Relaxed structures: Tl3CO3F

In Tl3CO3F, one C atom in 4 was replaced by B, Si or Ge. All runs used one cell of 32 atoms, in which the atoms and the lattice relaxed.

Tl3CO3F (P63/m), relaxed in r2SCAN:
{"group": "P6_3/m", "cell": {"a": 7.516, "c": 6.011}, "sites": [["C", "2c", "1/3", "2/3", 0.25], ["F", "2b", 0, 0, 0], ["O", "6h", 0.1732, 0.6879, 0.25], ["Tl", "6h", 0.0848, 0.7481, 0.75]]}

Tl3CO3F (P63/m), relaxed in r2SCAN+rVV10:
{"group": "P6_3/m", "cell": {"a": 7.437, "c": 5.878}, "sites": [["C", "2c", "1/3", "2/3", 0.25], ["F", "2b", 0, 0, 0], ["O", "6h", 0.1714, 0.688, 0.25], ["Tl", "6h", 0.0913, 0.7505, 0.75]]}

B substituting for C in Tl3CO3F (P63/m), 1 in 4, spin-polarized, relaxed in r2SCAN:
{"group": "P-6", "cell": {"a": 7.462, "c": 11.972}, "sites": [["B", "1e", "2/3", "1/3", 0], ["C", "1f", "2/3", "1/3", 0.5], ["C", "2h", "1/3", "2/3", 0.2434], ["F", "2g", 0, 0, 0.1202], ["F", "2g", 0, 0, 0.3747], ["O", "3j", 0.4556, 0.2056, 0], ["O", "3k", 0.4839, 0.1722, 0.5], ["O", "6l", 0.172, 0.688, 0.2432], ["Tl", "3j", 0.1168, 0.7752, 0], ["Tl", "3k", 0.0877, 0.7513, 0.5], ["Tl", "6l", 0.3426, 0.0927, 0.2478]]}

B substituting for C in Tl3CO3F (P63/m), 1 in 4, spin-polarized, relaxed in PBEsol:
{"group": "P-6", "cell": {"a": 7.403, "c": 11.86}, "sites": [["B", "1e", "2/3", "1/3", 0], ["C", "1f", "2/3", "1/3", 0.5], ["C", "2h", "1/3", "2/3", 0.2414], ["F", "2g", 0, 0, 0.1201], ["F", "2g", 0, 0, 0.3744], ["O", "3j", 0.4527, 0.2054, 0], ["O", "3k", 0.4824, 0.1699, 0.5], ["O", "6l", 0.1697, 0.6872, 0.2411], ["Tl", "3j", 0.1209, 0.7778, 0], ["Tl", "3k", 0.0889, 0.7521, 0.5], ["Tl", "6l", 0.3445, 0.0945, 0.2471]]}

B substituting for C in Tl3CO3F (P63/m), 1 in 4, spin-polarized, relaxed in r2SCAN+rVV10:
{"group": "P-6", "cell": {"a": 7.385, "c": 11.716}, "sites": [["B", "1e", "2/3", "1/3", 0], ["C", "1f", "2/3", "1/3", 0.5], ["C", "2h", "1/3", "2/3", 0.2441], ["F", "2g", 0, 0, 0.1206], ["F", "2g", 0, 0, 0.3746], ["O", "3j", 0.4531, 0.2052, 0], ["O", "3k", 0.482, 0.1708, 0.5], ["O", "6l", 0.1705, 0.6883, 0.2438], ["Tl", "3j", 0.1228, 0.7775, 0], ["Tl", "3k", 0.0945, 0.7533, 0.5], ["Tl", "6l", 0.3464, 0.0993, 0.2484]]}

Si substituting for C in Tl3CO3F (P63/m), 1 in 4, relaxed in r2SCAN:
{"group": "P-6", "cell": {"a": 7.598, "c": 12.038}, "sites": [["C", "1f", "2/3", "1/3", 0.5], ["C", "2h", "1/3", "2/3", 0.2538], ["F", "2g", 0, 0, 0.1253], ["F", "2g", 0, 0, 0.3744], ["O", "3j", 0.441, 0.1532, 0], ["O", "3k", 0.4875, 0.1743, 0.5], ["O", "6l", 0.1756, 0.689, 0.2539], ["Si", "1e", "2/3", "1/3", 0], ["Tl", "3j", 0.1104, 0.7746, 0], ["Tl", "3k", 0.0799, 0.7442, 0.5], ["Tl", "6l", 0.3328, 0.0806, 0.2525]]}

Si substituting for C in Tl3CO3F (P63/m), 1 in 4, relaxed in PBEsol:
{"group": "P-6", "cell": {"a": 7.552, "c": 11.915}, "sites": [["C", "1f", "2/3", "1/3", 0.5], ["C", "2h", "1/3", "2/3", 0.2532], ["F", "2g", 0, 0, 0.1258], ["F", "2g", 0, 0, 0.3744], ["O", "3j", 0.44, 0.1473, 0], ["O", "3k", 0.4866, 0.1719, 0.5], ["O", "6l", 0.1735, 0.6881, 0.2533], ["Si", "1e", "2/3", "1/3", 0], ["Tl", "3j", 0.1079, 0.7719, 0], ["Tl", "3k", 0.0797, 0.7444, 0.5], ["Tl", "6l", 0.3337, 0.0808, 0.2521]]}

Si substituting for C in Tl3CO3F (P63/m), 1 in 4, relaxed in r2SCAN+rVV10:
{"group": "P-6", "cell": {"a": 7.516, "c": 11.777}, "sites": [["C", "1f", "2/3", "1/3", 0.5], ["C", "2h", "1/3", "2/3", 0.2529], ["F", "2g", 0, 0, 0.1262], ["F", "2g", 0, 0, 0.3749], ["O", "3j", 0.4394, 0.15, 0], ["O", "3k", 0.4855, 0.1727, 0.5], ["O", "6l", 0.174, 0.6895, 0.253], ["Si", "1e", "2/3", "1/3", 0], ["Tl", "3j", 0.1142, 0.7729, 0], ["Tl", "3k", 0.0872, 0.7467, 0.5], ["Tl", "6l", 0.3367, 0.0877, 0.2525]]}

Ge substituting for C in Tl3CO3F (P63/m), 1 in 4, relaxed in r2SCAN:
{"group": "P-6", "cell": {"a": 7.648, "c": 12.029}, "sites": [["C", "1f", "2/3", "1/3", 0.5], ["C", "2h", "1/3", "2/3", 0.2545], ["F", "2g", 0, 0, 0.1262], ["F", "2g", 0, 0, 0.3746], ["Ge", "1e", "2/3", "1/3", 0], ["O", "3j", 0.4247, 0.1409, 0], ["O", "3k", 0.4889, 0.175, 0.5], ["O", "6l", 0.1765, 0.6888, 0.2545], ["Tl", "3j", 0.111, 0.7756, 0], ["Tl", "3k", 0.0765, 0.7418, 0.5], ["Tl", "6l", 0.3297, 0.0771, 0.2534]]}

Ge substituting for C in Tl3CO3F (P63/m), 1 in 4, relaxed in PBEsol:
{"group": "P-6", "cell": {"a": 7.606, "c": 11.905}, "sites": [["C", "1f", "2/3", "1/3", 0.5], ["C", "2h", "1/3", "2/3", 0.2538], ["F", "2g", 0, 0, 0.1268], ["F", "2g", 0, 0, 0.3748], ["Ge", "1e", "2/3", "1/3", 0], ["O", "3j", 0.4237, 0.1351, 0], ["O", "3k", 0.488, 0.1727, 0.5], ["O", "6l", 0.1745, 0.6877, 0.2539], ["Tl", "3j", 0.108, 0.7731, 0], ["Tl", "3k", 0.0761, 0.742, 0.5], ["Tl", "6l", 0.3305, 0.0769, 0.2532]]}

Ge substituting for C in Tl3CO3F (P63/m), 1 in 4, relaxed in r2SCAN+rVV10:
{"group": "P-6", "cell": {"a": 7.56, "c": 11.767}, "sites": [["C", "1f", "2/3", "1/3", 0.5], ["C", "2h", "1/3", "2/3", 0.2533], ["F", "2g", 0, 0, 0.1272], ["F", "2g", 0, 0, 0.3752], ["Ge", "1e", "2/3", "1/3", 0], ["O", "3j", 0.4227, 0.1381, 0], ["O", "3k", 0.4867, 0.1734, 0.5], ["O", "6l", 0.1751, 0.6896, 0.2533], ["Tl", "3j", 0.1144, 0.7726, 0], ["Tl", "3k", 0.0844, 0.7445, 0.5], ["Tl", "6l", 0.3339, 0.0849, 0.2533]]}
